Relaxed structures: KMgBi

In KMgBi, every Bi atom was replaced by P or As. Each began in the structure of KMgBi, and the atoms and the lattice relaxed within its symmetry.

KMgBi (P4/nmm), relaxed in PBEsol (VASP):
{"group": "P4/nmm", "origin": 2, "cell": {"a": 4.87, "c": 8.349}, "sites": [["Bi", "2c", 0.25, 0.25, 0.793], ["K", "2c", 0.25, 0.25, 0.3478], ["Mg", "2a", 0.25, 0.75, 0]]}

KMgBi (P4/nmm), relaxed in revTPSS (VASP):
{"group": "P4/nmm", "origin": 2, "cell": {"a": 4.915, "c": 8.461}, "sites": [["Bi", "2c", 0.25, 0.25, 0.795], ["K", "2c", 0.25, 0.25, 0.345], ["Mg", "2a", 0.25, 0.75, 0]]}

KMgBi (P4/nmm), relaxed in LDA (CP2K):
{"group": "P4/nmm", "origin": 2, "cell": {"a": 4.812, "c": 8.235}, "sites": [["Bi", "2c", 0.25, 0.25, 0.789], ["K", "2c", 0.25, 0.25, 0.3489], ["Mg", "2a", 0.25, 0.75, 0]]}

KMgP (P4/nmm), relaxed in PBEsol (VASP):
{"group": "P4/nmm", "origin": 2, "cell": {"a": 4.422, "c": 7.523}, "sites": [["K", "2c", 0.25, 0.25, 0.359], ["Mg", "2a", 0.25, 0.75, 0], ["P", "2c", 0.25, 0.25, 0.812]]}

KMgP (P4/nmm), relaxed in PBE (GPAW):
{"group": "P4/nmm", "origin": 2, "cell": {"a": 4.462, "c": 7.625}, "sites": [["K", "2c", 0.25, 0.25, 0.3583], ["Mg", "2a", 0.25, 0.75, 0], ["P", "2c", 0.25, 0.25, 0.814]]}

KMgP (P4/nmm), relaxed in revTPSS (VASP):
{"group": "P4/nmm", "origin": 2, "cell": {"a": 4.457, "c": 7.619}, "sites": [["K", "2c", 0.25, 0.25, 0.3569], ["Mg", "2a", 0.25, 0.75, 0], ["P", "2c", 0.25, 0.25, 0.8147]]}

KMgP (P4/nmm), relaxed in LDA (CP2K):
{"group": "P4/nmm", "origin": 2, "cell": {"a": 4.389, "c": 7.428}, "sites": [["K", "2c", 0.25, 0.25, 0.3623], ["Mg", "2a", 0.25, 0.75, 0], ["P", "2c", 0.25, 0.25, 0.8071]]}

KMgAs (P4/nmm), relaxed in LDA (CP2K):
{"group": "P4/nmm", "origin": 2, "cell": {"a": 4.471, "c": 7.613}, "sites": [["As", "2c", 0.25, 0.25, 0.8021], ["K", "2c", 0.25, 0.25, 0.3588], ["Mg", "2a", 0.25, 0.75, 0]]}
